Relaxed structures: Ba2MgAu3Zn4

In Ba2MgAu3Zn4, one Mg atom in 4 was replaced by Mn, Ag or Cd. All runs used one cell of 40 atoms, in which the atoms and the lattice relaxed.

Ba2MgAu3Zn4 (P-4m2), relaxed in r2SCAN:
{"group": "P-4m2", "cell": {"a": 4.473, "c": 11.521}, "sites": [["Au", "1b", 0.5, 0.5, 0], ["Au", "2g", 0, 0.5, 0.6245], ["Ba", "2g", 0, 0.5, 0.2605], ["Mg", "1a", 0, 0, 0], ["Zn", "1c", 0.5, 0.5, 0.5], ["Zn", "1d", 0, 0, 0.5], ["Zn", "2g", 0, 0.5, 0.8623]]}

Ba2MgAu3Zn4 (P-4m2), relaxed in PBEsol:
{"group": "P-4m2", "cell": {"a": 4.411, "c": 11.446}, "sites": [["Au", "1b", 0.5, 0.5, 0], ["Au", "2g", 0, 0.5, 0.6265], ["Ba", "2g", 0, 0.5, 0.2614], ["Mg", "1a", 0, 0, 0], ["Zn", "1c", 0.5, 0.5, 0.5], ["Zn", "1d", 0, 0, 0.5], ["Zn", "2g", 0, 0.5, 0.8603]]}

Ba2MgAu3Zn4 (P-4m2), relaxed in HISS:
{"group": "P-4m2", "cell": {"a": 4.503, "c": 11.648}, "sites": [["Au", "1b", 0.5, 0.5, 0], ["Au", "2g", 0, 0.5, 0.6247], ["Ba", "2g", 0, 0.5, 0.2609], ["Mg", "1a", 0, 0, 0], ["Zn", "1c", 0.5, 0.5, 0.5], ["Zn", "1d", 0, 0, 0.5], ["Zn", "2g", 0, 0.5, 0.8605]]}

Ba2MgAu3Zn4 (P-4m2), relaxed in HSE06:
{"group": "P-4m2", "cell": {"a": 4.501, "c": 11.684}, "sites": [["Au", "1b", 0.5, 0.5, 0], ["Au", "2g", 0, 0.5, 0.6255], ["Ba", "2g", 0, 0.5, 0.2608], ["Mg", "1a", 0, 0, 0], ["Zn", "1c", 0.5, 0.5, 0.5], ["Zn", "1d", 0, 0, 0.5], ["Zn", "2g", 0, 0.5, 0.8611]]}

Mn substituting for Mg in Ba2MgAu3Zn4 (P-4m2), 1 in 4, spin-polarized, relaxed in r2SCAN:
{"group": "I-4m2", "cell": {"a": 8.927, "c": 23.011}, "sites": [["Au", "8g", 0.2498, 0.2498, 0], ["Au", "8i", 0, 0.2499, 0.3127], ["Au", "8i", 0, 0.25, 0.8127], ["Ba", "8i", 0, 0.2491, 0.1294], ["Ba", "8i", 0, 0.2511, 0.6297], ["Mg", "2b", 0, 0, 0.5], ["Mg", "4f", 0, 0.5, 0.5007], ["Mn", "2a", 0, 0, 0], ["Zn", "2c", 0, 0.5, 0.25], ["Zn", "2d", 0, 0.5, 0.75], ["Zn", "4e", 0, 0, 0.2501], ["Zn", "8h", 0.2498, 0.2502, 0.25], ["Zn", "8i", 0, 0.2427, 0.9325], ["Zn", "8i", 0, 0.25, 0.4315]]}

Mn substituting for Mg in Ba2MgAu3Zn4 (P-4m2), 1 in 4, spin-polarized, relaxed in PBEsol:
{"group": "I-4m2", "cell": {"a": 8.792, "c": 22.848}, "sites": [["Au", "8g", 0.2484, 0.2484, 0], ["Au", "8i", 0, 0.2495, 0.3138], ["Au", "8i", 0, 0.2501, 0.8142], ["Ba", "8i", 0, 0.2496, 0.1295], ["Ba", "8i", 0, 0.2514, 0.6298], ["Mg", "2b", 0, 0, 0.5], ["Mg", "4f", 0, 0.5, 0.5013], ["Mn", "2a", 0, 0, 0], ["Zn", "2c", 0, 0.5, 0.25], ["Zn", "2d", 0, 0.5, 0.75], ["Zn", "4e", 0, 0, 0.25], ["Zn", "8h", 0.2498, 0.2502, 0.75], ["Zn", "8i", 0, 0.2384, 0.932], ["Zn", "8i", 0, 0.2501, 0.4309]]}

Ag substituting for Mg in Ba2MgAu3Zn4 (P-4m2), 1 in 4, relaxed in r2SCAN:
{"group": "I-4m2", "cell": {"a": 8.98, "c": 22.77}, "sites": [["Ag", "2a", 0, 0, 0], ["Au", "8g", 0.2428, 0.2428, 0.5], ["Au", "8i", 0, 0.2491, 0.8132], ["Au", "8i", 0, 0.2501, 0.3121], ["Ba", "8i", 0, 0.2478, 0.1284], ["Ba", "8i", 0, 0.2528, 0.6298], ["Mg", "2b", 0, 0, 0.5], ["Mg", "4f", 0, 0.5, 0.0008], ["Zn", "2c", 0, 0.5, 0.25], ["Zn", "2d", 0, 0.5, 0.75], ["Zn", "4e", 0, 0, 0.2502], ["Zn", "8h", 0.25, 0.25, 0.25], ["Zn", "8i", 0, 0.2447, 0.9358], ["Zn", "8i", 0, 0.2496, 0.4301]]}

Ag substituting for Mg in Ba2MgAu3Zn4 (P-4m2), 1 in 4, relaxed in PBEsol:
{"group": "I-4m2", "cell": {"a": 8.855, "c": 22.623}, "sites": [["Ag", "2a", 0, 0, 0], ["Au", "8g", 0.2445, 0.2445, 0.5], ["Au", "8i", 0, 0.2493, 0.8145], ["Au", "8i", 0, 0.2499, 0.3128], ["Ba", "8i", 0, 0.2485, 0.1288], ["Ba", "8i", 0, 0.2524, 0.6303], ["Mg", "2b", 0, 0, 0.5], ["Mg", "4f", 0, 0.5, 0.0002], ["Zn", "2c", 0, 0.5, 0.25], ["Zn", "2d", 0, 0.5, 0.75], ["Zn", "4e", 0, 0, 0.2498], ["Zn", "8h", 0.2494, 0.2506, 0.75], ["Zn", "8i", 0, 0.2433, 0.9342], ["Zn", "8i", 0, 0.2496, 0.4296]]}

Cd substituting for Mg in Ba2MgAu3Zn4 (P-4m2), 1 in 4, relaxed in r2SCAN:
{"group": "I-4m2", "cell": {"a": 8.979, "c": 22.882}, "sites": [["Au", "8g", 0.2427, 0.2427, 0.5], ["Au", "8i", 0, 0.2495, 0.8125], ["Au", "8i", 0, 0.2501, 0.3119], ["Ba", "8i", 0, 0.2486, 0.1293], ["Ba", "8i", 0, 0.2518, 0.6303], ["Cd", "2a", 0, 0, 0], ["Mg", "2b", 0, 0, 0.5], ["Mg", "4f", 0, 0.5, 0.0002], ["Zn", "2c", 0, 0.5, 0.25], ["Zn", "2d", 0, 0.5, 0.75], ["Zn", "4e", 0, 0, 0.2499], ["Zn", "8h", 0.2498, 0.2502, 0.25], ["Zn", "8i", 0, 0.2485, 0.933], ["Zn", "8i", 0, 0.2498, 0.4301]]}

Cd substituting for Mg in Ba2MgAu3Zn4 (P-4m2), 1 in 4, relaxed in PBEsol:
{"group": "I-4m2", "cell": {"a": 8.852, "c": 22.741}, "sites": [["Au", "8g", 0.2442, 0.2442, 0.5], ["Au", "8i", 0, 0.2497, 0.8137], ["Au", "8i", 0, 0.25, 0.3128], ["Ba", "8i", 0, 0.249, 0.1297], ["Ba", "8i", 0, 0.2516, 0.6307], ["Cd", "2a", 0, 0, 0], ["Mg", "2b", 0, 0, 0.5], ["Mg", "4f", 0, 0.5, 0.5], ["Zn", "2c", 0, 0.5, 0.25], ["Zn", "2d", 0, 0.5, 0.75], ["Zn", "4e", 0, 0, 0.2497], ["Zn", "8h", 0.2498, 0.2502, 0.75], ["Zn", "8i", 0, 0.2477, 0.9319], ["Zn", "8i", 0, 0.2497, 0.4295]]}

Cd substituting for Mg in Ba2MgAu3Zn4 (P-4m2), 1 in 4, relaxed in HISS:
{"group": "I-4m2", "cell": {"a": 9.04, "c": 23.129}, "sites": [["Au", "8g", 0.2434, 0.2434, 0.5], ["Au", "8i", 0, 0.2496, 0.8127], ["Au", "8i", 0, 0.25, 0.3121], ["Ba", "8i", 0, 0.2489, 0.1294], ["Ba", "8i", 0, 0.2518, 0.6305], ["Cd", "2a", 0, 0, 0], ["Mg", "2b", 0, 0, 0.5], ["Mg", "4f", 0, 0.5, 0], ["Zn", "2c", 0, 0.5, 0.25], ["Zn", "2d", 0, 0.5, 0.75], ["Zn", "4e", 0, 0, 0.2499], ["Zn", "8h", 0.2499, 0.2501, 0.25], ["Zn", "8i", 0, 0.2475, 0.9319], ["Zn", "8i", 0, 0.2497, 0.4294]]}

Cd substituting for Mg in Ba2MgAu3Zn4 (P-4m2), 1 in 4, relaxed in HSE06:
{"group": "I-4m2", "cell": {"a": 9.042, "c": 23.189}, "sites": [["Au", "8g", 0.2431, 0.2431, 0.5], ["Au", "8i", 0, 0.2496, 0.8131], ["Au", "8i", 0, 0.25, 0.3125], ["Ba", "8i", 0, 0.2489, 0.1295], ["Ba", "8i", 0, 0.2517, 0.6305], ["Cd", "2a", 0, 0, 0], ["Mg", "2b", 0, 0, 0.5], ["Mg", "4f", 0, 0.5, 0.0001], ["Zn", "2c", 0, 0.5, 0.25], ["Zn", "2d", 0, 0.5, 0.75], ["Zn", "4e", 0, 0, 0.2498], ["Zn", "8h", 0.2499, 0.2501, 0.25], ["Zn", "8i", 0, 0.2482, 0.9321], ["Zn", "8i", 0, 0.2497, 0.4296]]}
